Orthorhombic Cs2CoSiO4 from first principles

The starting structure is Crystallography Open Database 1526252.

VASP relaxed the atoms and the lattice in PBE+U, with PBE PAW potentials (O, Si, Co, Cs_sv), a 520 eV cutoff, Gaussian smearing of 0.05 eV, U = 3.32 eV on Co d and 4×4×3 k-points along the computed cell's own vectors. r2SCAN was run once at that geometry, with no U, from the same starting spins. The spins are collinear and spin–orbit coupling is left out, so no moment has an orbital part. An atom's moment is the part within a sphere round it, so the atoms' moments needn't add up to the cell's. In a test, such moments on V to Ni lay typically 0.2 to 0.4 μB from measured ordered moments. In a test, a search of spin orders like the one below ended with antiparallel spins for three in four known antiferromagnets, and with parallel ones for seven in eight ferromagnets.

Computing times, on virtual CPUs of a shared server
Method | k-points | Work | Runs | Total CPU time
PBE+U (VASP) | 4×4×3 | 1 cell of 16 atoms, relaxed | 5 | 55 min
r2SCAN (VASP) | 4×4×3 | 1 cell of 16 atoms, fixed geometry | 1 | 29 min
A total includes any relaxation, mostly from another method's geometry, and further runs for band edges, spin states, other properties or references, whose cells and meshes can differ.

The PBE+U formation energy is against the pure elements, each relaxed by the same method but with no U on Co. It includes the fitted corrections of Wang et al. (2021) that the Materials Project uses: −0.687 eV for each O and −1.638 eV for each Co. In a test on known compounds, such values lay typically 0.05 eV per atom from measured enthalpies, and over 0.18 in one case of ten. It doesn't show whether the crystal is stable against other compounds.

The crystal is orthorhombic (Cmc21). Its 16-atom cell in JSON:
{"lattice_angstrom": [[2.9426, -6.4185, 0.0], [2.9426, 6.4185, 0.0], [0.0, 0.0, 8.2295]], "species": ["O", "O", "O", "O", "O", "O", "O", "O", "Si", "Si", "Co", "Co", "Cs", "Cs", "Cs", "Cs"], "fractional": [[0.3535, 0.6465, 0.7935], [0.6465, 0.3535, 0.2935], [0.5663, 0.8902, 0.0804], [0.4337, 0.1098, 0.5804], [0.1098, 0.4337, 0.0804], [0.8902, 0.5663, 0.5804], [0.1735, 0.8265, 0.9367], [0.8265, 0.1735, 0.4367], [0.3008, 0.6992, 0.9792], [0.6992, 0.3008, 0.4792], [0.2076, 0.7924, 0.6939], [0.7924, 0.2076, 0.1939], [0.9215, 0.0785, 0.7743], [0.0785, 0.9215, 0.2743], [0.4069, 0.5931, 0.4152], [0.5931, 0.4069, 0.9152]]}

Spin moments in μB, in the same order of atoms:
PBE+U: 0.05 −0.05 −0.05 0.05 −0.05 0.05 0.05 −0.05 −0.01 0.01 2.66 −2.66 0.00 0.00 0.00 0.00
r2SCAN: 0.06 −0.06 −0.06 0.06 −0.06 0.06 0.07 −0.07 −0.01 0.01 2.61 −2.61 0.00 0.00 0.00 0.00

Net spin moment of the 16-atom cell: PBE+U gives 0.00 μB, r2SCAN gives 0.00 μB
Formation energy: PBE+U gives −2.321 eV/atom
Volume: PBE+U gives 19.43 Å³ per atom

In PBE+U the state given has antiparallel spins that cancel, and a gap at the computed k-points. Its spins started with sizes of 4 μB on Co. The crystal was first relaxed from a start with parallel spins, and one other pattern of signs was then tried at that geometry. That lay 2 meV per atom of Co below the first state, so it was relaxed in its turn and is the one given. The first had parallel spins, with a net moment of 6.00 μB for this cell. So small a difference leaves the true order open. The relaxation kept the symmetry of the atoms and their starting spins. Any distortions of under 0.02 Å were then averaged out.

The measured lattice constant a is 5.825 Å (Hansing and Möller, 2001), while PBE+U gives 5.885 Å. The measured lattice constant b is 12.433 Å (Hansing and Möller, 2001), while PBE+U gives 12.837 Å. The measured lattice constant c is 8.157 Å (Hansing and Möller, 2001), while PBE+U gives 8.230 Å.